Trigonal CsLiTaNbO6 from first principles

This crystal was modelled from KLiTa2O6 (R3; itself made from LiTaO3 by substitution) by replacing 50% of the Ta by Nb in an ordered pattern, then replacing K by Cs.

Method
Structure relaxed by PBEsol in the program VASP. Also run on that structure: the hybrid HSE06@PBE (GPAW) and r2SCAN (VASP). Relaxed separately: the machine-learned potential SevenNet-l3i5+D3(BJ).

Computing times, on virtual CPUs of a shared server
Method | k-points | One run
PBEsol (VASP) | 6×6×6 | not given
r2SCAN (VASP) | 6×6×6 | not given
HSE06@PBE (GPAW) | 4×4×4 | 4.8 min on 6 CPUs
SevenNet-l3i5+D3(BJ) | n/a | under 1 s on 1 CPU
One run is the wall time to compute the 10-atom cell from scratch, at fixed geometry with those k-points, plus any analysis of its bands, orbitals and charges, which differs between methods.

A machine-learned potential finds that this structure, once disturbed, distorts and gains at least 118 meV per atom. In PBEsol, the conduction edge lies off the points of symmetry and was only roughly located, which at times puts the electron mass 10% or more off.

Structure
{"space_group": "R3m (No. 160, hexagonal axes)", "abc_angstrom": [5.697, 5.697, 14.302], "angles": [90, 90, 120], "sites": [["Li", "3a", 0, 0, 0.8117], ["O", "9b", 0.5032, 0.0065, 0.2317], ["O", "9b", 0.1646, 0.3292, 0.072], ["Cs", "3a", 0, 0, 0.2464], ["Nb", "3a", 0, 0, 0.0065], ["Ta", "3a", 0, 0, 0.5004]]}

Properties
Band gap (eV): PBEsol gives 2.71, HSE06@PBE gives 4.57, r2SCAN gives 3.15
Formation energy (eV/atom): PBEsol gives −2.535, SevenNet-l3i5+D3(BJ) gives −2.421
Volume per atom (Å³): PBEsol gives 13.40, SevenNet-l3i5+D3(BJ) gives 13.69
Harmonic-mean electron mass (m_e): PBEsol gives 1.011
Harmonic-mean hole mass (m_e): PBEsol gives 1.66

In PBEsol the gap is nearly direct; the valence edge is mainly O p; the conduction edge is mainly Nb d and Ta d.

Stability
At 0 K, SevenNet-l3i5+D3(BJ) finds almost no stiffness against one strain.